Relaxed structures: W3S5Te

In a sheet of W3S5Te, every W atom was replaced by Nb or Mo. Each began in the structure of W3S5Te, and the atoms and the in-plane lattice relaxed within its symmetry.

A sheet of Nb3S5Te, relaxed in PBEsol (GPAW):
9
Lattice="5.7818 -0.0013 0 -2.8898 5.0079 0 0 0 16.5713" pbc="T T F"
S 3.855 -0.001 6.519
S -1.926 3.339 6.519
S 0.964 1.669 6.634
Nb 2.93 1.668 8.073
Nb -0.019 3.372 8.073
Nb 2.873 4.973 8.073
S 3.855 -0.001 9.627
S -1.926 3.339 9.627
Te 0.964 1.669 10.065

A sheet of Mo3S5Te, relaxed in PBEsol (GPAW):
9
Lattice="5.5198 -0.0012 0 -2.7588 4.7809 0 0 0 16.5281" pbc="T T F"
S 3.68 -0.001 6.51
S -1.839 3.187 6.51
S 0.92 1.593 6.578
Mo 2.793 1.593 8.069
Mo -0.016 3.216 8.069
Mo 2.744 4.751 8.069
S 3.68 -0.001 9.612
S -1.839 3.187 9.612
Te 0.92 1.593 10.003
